Relaxed structures: AuCuSnBi

In AuCuSnBi, every Bi atom was replaced by In or Sb. Each began in the structure of AuCuSnBi, and the atoms and the lattice relaxed within its symmetry.

AuCuSnSb (P3m1), relaxed in PBEsol (GPAW):
{"group": "P3m1", "cell": {"a": 4.266, "c": 5.262}, "sites": [["Au", "1a", 0, 0, 0.5036], ["Cu", "1a", 0, 0, 0.0031], ["Sb", "1b", "1/3", "2/3", 0.2241], ["Sn", "1c", "2/3", "1/3", 0.7692]]}

AuCuSnSb (P3m1), relaxed in r2SCAN (VASP):
{"group": "P3m1", "cell": {"a": 4.291, "c": 5.298}, "sites": [["Au", "1a", 0, 0, 0.5053], ["Cu", "1a", 0, 0, 0.0036], ["Sb", "1b", "1/3", "2/3", 0.2214], ["Sn", "1c", "2/3", "1/3", 0.7696]]}

AuCuSnSb (P3m1), held on the lattice of AuCuSnBi, relaxed in PBE (VASP):
{"group": "P3m1", "cell": {"a": 4.445, "c": 5.373}, "sites": [["Au", "1a", 0, 0, 0.5039], ["Cu", "1a", 0, 0, 0.0045], ["Sb", "1b", "1/3", "2/3", 0.2253], ["Sn", "1c", "2/3", "1/3", 0.7662]]}
